Relaxed structures: PdTe

A uniaxial stress strained PdTe along [0001]. Positive strain is tensile. The atoms and the rest of the lattice relaxed, so that the only stress is the imposed one.

PdTe (P63/mmc), relaxed in AM05 (VASP):
{"group": "P6_3/mmc", "cell": {"a": 4.156, "c": 5.602}, "sites": [["Pd", "2a", 0, 0, 0], ["Te", "2c", "1/3", "2/3", 0.25]]}

PdTe (P63/mmc), -0.75% uniaxial strain along [0001], relaxed in r2SCAN (our DFT code):
{"group": "P6_3/mmc", "cell": {"a": 4.194, "c": 5.693}, "sites": [["Pd", "2a", 0, 0, 0], ["Te", "2c", "1/3", "2/3", 0.25]]}

PdTe (P63/mmc), -0.75% uniaxial strain along [0001], relaxed in PBEsol (our DFT code):
{"group": "P6_3/mmc", "cell": {"a": 4.17, "c": 5.57}, "sites": [["Pd", "2a", 0, 0, 0], ["Te", "2c", "1/3", "2/3", 0.25]]}

PdTe (P63/mmc), -0.75% uniaxial strain along [0001], relaxed in r2SCAN+SOC (our DFT code):
{"group": "P6_3/mmc", "cell": {"a": 4.196, "c": 5.694}, "sites": [["Pd", "2a", 0, 0, 0], ["Te", "2c", "1/3", "2/3", 0.25]]}

PdTe (P63/mmc), -0.75% uniaxial strain along [0001], relaxed in HSE06 (our DFT code):
{"group": "P6_3/mmc", "cell": {"a": 4.172, "c": 5.645}, "sites": [["Pd", "2a", 0, 0, 0], ["Te", "2c", "1/3", "2/3", 0.25]]}

PdTe (P63/mmc), -0.75% uniaxial strain along [0001], relaxed in HISS (our DFT code):
{"group": "P6_3/mmc", "cell": {"a": 4.158, "c": 5.653}, "sites": [["Pd", "2a", 0, 0, 0], ["Te", "2c", "1/3", "2/3", 0.25]]}

PdTe (P63/mmc), -1.5% uniaxial strain along [0001], relaxed in r2SCAN (our DFT code):
{"group": "P6_3/mmc", "cell": {"a": 4.204, "c": 5.65}, "sites": [["Pd", "2a", 0, 0, 0], ["Te", "2c", "1/3", "2/3", 0.25]]}

PdTe (P63/mmc), -1.5% uniaxial strain along [0001], relaxed in PBEsol (our DFT code):
{"group": "P6_3/mmc", "cell": {"a": 4.18, "c": 5.528}, "sites": [["Pd", "2a", 0, 0, 0], ["Te", "2c", "1/3", "2/3", 0.25]]}

PdTe (P63/mmc), -1.5% uniaxial strain along [0001], relaxed in r2SCAN+SOC (our DFT code):
{"group": "P6_3/mmc", "cell": {"a": 4.206, "c": 5.651}, "sites": [["Pd", "2a", 0, 0, 0], ["Te", "2c", "1/3", "2/3", 0.25]]}

PdTe (P63/mmc), -1.5% uniaxial strain along [0001], relaxed in HSE06 (our DFT code):
{"group": "P6_3/mmc", "cell": {"a": 4.181, "c": 5.602}, "sites": [["Pd", "2a", 0, 0, 0], ["Te", "2c", "1/3", "2/3", 0.25]]}

PdTe (P63/mmc), -1.5% uniaxial strain along [0001], relaxed in HISS (our DFT code):
{"group": "P6_3/mmc", "cell": {"a": 4.168, "c": 5.611}, "sites": [["Pd", "2a", 0, 0, 0], ["Te", "2c", "1/3", "2/3", 0.25]]}

PdTe (P63/mmc), -2.25% uniaxial strain along [0001], relaxed in r2SCAN (our DFT code):
{"group": "P6_3/mmc", "cell": {"a": 4.214, "c": 5.607}, "sites": [["Pd", "2a", 0, 0, 0], ["Te", "2c", "1/3", "2/3", 0.25]]}

PdTe (P63/mmc), -2.25% uniaxial strain along [0001], relaxed in PBEsol (our DFT code):
{"group": "P6_3/mmc", "cell": {"a": 4.19, "c": 5.486}, "sites": [["Pd", "2a", 0, 0, 0], ["Te", "2c", "1/3", "2/3", 0.25]]}

PdTe (P63/mmc), -2.25% uniaxial strain along [0001], relaxed in AM05 (VASP):
{"group": "P6_3/mmc", "cell": {"a": 4.186, "c": 5.476}, "sites": [["Pd", "2a", 0, 0, 0], ["Te", "2c", "1/3", "2/3", 0.25]]}

PdTe (P63/mmc), -2.25% uniaxial strain along [0001], relaxed in r2SCAN+SOC (our DFT code):
{"group": "P6_3/mmc", "cell": {"a": 4.216, "c": 5.608}, "sites": [["Pd", "2a", 0, 0, 0], ["Te", "2c", "1/3", "2/3", 0.25]]}

PdTe (P63/mmc), -2.25% uniaxial strain along [0001], relaxed in HSE06 (our DFT code):
{"group": "P6_3/mmc", "cell": {"a": 4.191, "c": 5.559}, "sites": [["Pd", "2a", 0, 0, 0], ["Te", "2c", "1/3", "2/3", 0.25]]}

PdTe (P63/mmc), -2.25% uniaxial strain along [0001], relaxed in HISS (our DFT code):
{"group": "P6_3/mmc", "cell": {"a": 4.177, "c": 5.568}, "sites": [["Pd", "2a", 0, 0, 0], ["Te", "2c", "1/3", "2/3", 0.25]]}

PdTe (P63/mmc), -2.25% uniaxial strain along [0001], other dimensions held, relaxed in r2SCAN (our DFT code):
{"group": "P6_3/mmc", "cell": {"a": 4.184, "c": 5.607}, "sites": [["Pd", "2a", 0, 0, 0], ["Te", "2c", "1/3", "2/3", 0.25]]}

PdTe (P63/mmc), -2.25% uniaxial strain along [0001], other dimensions held, relaxed in PBEsol (our DFT code):
{"group": "P6_3/mmc", "cell": {"a": 4.16, "c": 5.486}, "sites": [["Pd", "2a", 0, 0, 0], ["Te", "2c", "1/3", "2/3", 0.25]]}

PdTe (P63/mmc), -2.25% uniaxial strain along [0001], other dimensions held, relaxed in r2SCAN+SOC (our DFT code):
{"group": "P6_3/mmc", "cell": {"a": 4.186, "c": 5.608}, "sites": [["Pd", "2a", 0, 0, 0], ["Te", "2c", "1/3", "2/3", 0.25]]}

PdTe (P63/mmc), -2.25% uniaxial strain along [0001], other dimensions held, relaxed in HSE06 (our DFT code):
{"group": "P6_3/mmc", "cell": {"a": 4.162, "c": 5.559}, "sites": [["Pd", "2a", 0, 0, 0], ["Te", "2c", "1/3", "2/3", 0.25]]}

PdTe (P63/mmc), -2.25% uniaxial strain along [0001], other dimensions held, relaxed in HISS (our DFT code):
{"group": "P6_3/mmc", "cell": {"a": 4.149, "c": 5.568}, "sites": [["Pd", "2a", 0, 0, 0], ["Te", "2c", "1/3", "2/3", 0.25]]}
